Relaxed structures: La6In2N

Films of La6In2N with (111) faces were cut to different thicknesses. Each has the bulk's composition, and bare surfaces. Indices refer to the conventional cell of the ordered crystal (Fm-3m). The in-plane lattice was held at the bulk's, and all atoms relaxed.

The (111) surface of La6In2N (Fm-3m), 5.8 Å film, relaxed in r2SCAN:
9
Lattice="7.2833 0 0 -3.6416 6.3075 0 0 0 15.9114" pbc="T T F"
La 3.642 0.101 6.44
La 1.908 3.103 6.44
La 5.375 3.103 6.44
In 0 0 6.738
N 3.642 2.102 7.956
In 0 4.205 9.174
La 1.908 1.102 9.471
La 5.375 1.102 9.471
La 3.642 4.104 9.471

The (111) surface of La6In2N (Fm-3m), 5.8 Å film, relaxed in PBEsol:
9
Lattice="7.1369 0 0 -3.5684 6.1807 0 0 0 15.9114" pbc="T T F"
La 3.568 0.092 6.461
La 1.864 3.044 6.461
La 5.273 3.044 6.461
In 0 0 6.757
N 3.568 2.06 7.956
In 0 4.12 9.154
La 1.864 1.076 9.451
La 5.273 1.076 9.451
La 3.568 4.028 9.451

The (111) surface of La6In2N (Fm-3m), 5.8 Å film, relaxed in r2SCAN+SOC:
9
Lattice="7.2829 0 0 -3.6414 6.3071 0 0 0 15.9114" pbc="T T F"
La 3.641 0.099 6.441
La 1.906 3.104 6.441
La 5.377 3.104 6.441
In 0 0 6.742
N 3.641 2.102 7.956
In 0 4.205 9.169
La 1.906 1.101 9.47
La 5.377 1.101 9.47
La 3.641 4.106 9.47

The (111) surface of La6In2N (Fm-3m), 11.6 Å film, relaxed in r2SCAN:
18
Lattice="7.2833 0 0 -3.6416 6.3075 0 0 0 21.7341" pbc="T T F"
La 3.642 0.088 6.4
La 1.897 3.11 6.4
La 5.386 3.11 6.4
In 0 0 6.557
N 3.642 2.102 7.88
La 1.864 1.076 9.337
La 5.419 1.076 9.337
In 0 4.205 9.289
La 3.642 4.155 9.337
In 3.642 2.102 12.445
La 0 2.153 12.397
La -1.777 5.231 12.397
La 1.777 5.231 12.397
N 0 4.205 13.854
In 0 0 15.177
La -1.745 3.198 15.334
La 1.745 3.198 15.334
La 0 6.22 15.334

The (111) surface of La6In2N (Fm-3m), 11.6 Å film, relaxed in PBEsol:
18
Lattice="7.1369 0 0 -3.5684 6.1807 0 0 0 21.7341" pbc="T T F"
La 3.568 0.07 6.503
La 1.844 3.056 6.503
La 5.292 3.056 6.503
In 0 0 6.638
N 3.568 2.06 7.921
In 0 4.12 9.31
La 1.829 1.056 9.396
La 5.308 1.056 9.396
La 3.568 4.069 9.396
La 0 2.112 12.339
La -1.739 5.125 12.339
La 1.739 5.125 12.339
In 3.568 2.06 12.424
N 0 4.12 13.814
In 0 0 15.096
La -1.724 3.125 15.231
La 1.724 3.125 15.231
La 0 6.111 15.231

The (111) surface of La6In2N (Fm-3m), 11.6 Å film, relaxed in r2SCAN+SOC:
18
Lattice="7.2829 0 0 -3.6414 6.3071 0 0 0 21.7341" pbc="T T F"
La 3.641 0.086 6.398
La 1.895 3.11 6.398
La 5.387 3.11 6.398
In 0 0 6.56
N 3.641 2.102 7.877
La 1.865 1.077 9.335
La 5.418 1.077 9.335
In 0 4.205 9.289
La 3.641 4.153 9.335
In 3.641 2.102 12.445
La 0 2.154 12.399
La -1.776 5.23 12.399
La 1.776 5.23 12.399
N 0 4.205 13.857
In 0 0 15.174
La -1.746 3.197 15.336
La 1.746 3.197 15.336
La 0 6.221 15.336

The (111) surface of La6In2N (Fm-3m), 17.5 Å film, relaxed in r2SCAN:
27
Lattice="7.2833 0 0 -3.6416 6.3075 0 0 0 27.5568" pbc="T T F"
La 3.642 0.084 6.343
La 1.893 3.112 6.343
La 5.39 3.112 6.343
In 0 0 6.495
N 3.642 2.102 7.822
In 0 4.205 9.238
La 1.865 1.077 9.289
La 5.418 1.077 9.289
La 3.642 4.154 9.289
La 0 2.149 12.349
In 3.642 2.102 12.295
La -1.781 5.233 12.349
La 1.781 5.233 12.349
N 0 4.205 13.778
La -1.781 3.177 15.208
La 1.781 3.177 15.208
La 0 6.261 15.208
In 0 0 15.262
La 1.777 1.026 18.268
La 5.507 1.026 18.268
In 0 4.205 18.319
La 3.642 4.256 18.268
N 0 0 19.735
In 3.642 2.102 21.062
La 0 2.019 21.214
La -1.893 5.298 21.214
La 1.893 5.298 21.214

The (111) surface of La6In2N (Fm-3m), 17.5 Å film, relaxed in PBEsol:
27
Lattice="7.1369 0 0 -3.5684 6.1807 0 0 0 27.5568" pbc="T T F"
La 3.568 0.066 6.508
La 1.841 3.058 6.508
La 5.296 3.058 6.508
In 0 0 6.622
N 3.568 2.06 7.932
In 0 4.12 9.321
La 1.818 1.05 9.398
La 5.319 1.05 9.398
La 3.568 4.081 9.398
In 3.568 2.06 12.326
La 0 2.099 12.366
La -1.751 5.131 12.366
La 1.751 5.131 12.366
N 0 4.12 13.778
In 0 0 15.23
La -1.751 3.11 15.191
La 1.751 3.11 15.191
La 0 6.142 15.191
La 1.75 1.011 18.159
La 5.387 1.011 18.159
In 0 4.12 18.236
La 3.568 4.16 18.159
N 0 0 19.625
In 3.568 2.06 20.935
La 0 1.995 21.049
La -1.841 5.183 21.049
La 1.841 5.183 21.049

The (111) surface of La6In2N (Fm-3m), 17.5 Å film, relaxed in r2SCAN+SOC:
27
Lattice="7.2829 0 0 -3.6414 6.3071 0 0 0 27.5568" pbc="T T F"
La 3.641 0.083 6.341
La 1.892 3.112 6.341
La 5.391 3.112 6.341
In 0 0 6.498
N 3.641 2.102 7.818
In 0 4.205 9.236
La 1.867 1.078 9.288
La 5.416 1.078 9.288
La 3.641 4.152 9.288
La 0 2.15 12.347
In 3.641 2.102 12.296
La -1.78 5.232 12.347
La 1.78 5.232 12.347
N 0 4.205 13.778
La -1.78 3.177 15.21
La 1.78 3.177 15.21
La 0 6.26 15.21
In 0 0 15.261
La 1.775 1.025 18.269
La 5.508 1.025 18.269
In 0 4.205 18.321
La 3.641 4.258 18.269
N 0 0 19.738
In 3.641 2.102 21.059
La 0 2.02 21.216
La -1.892 5.297 21.216
La 1.892 5.297 21.216
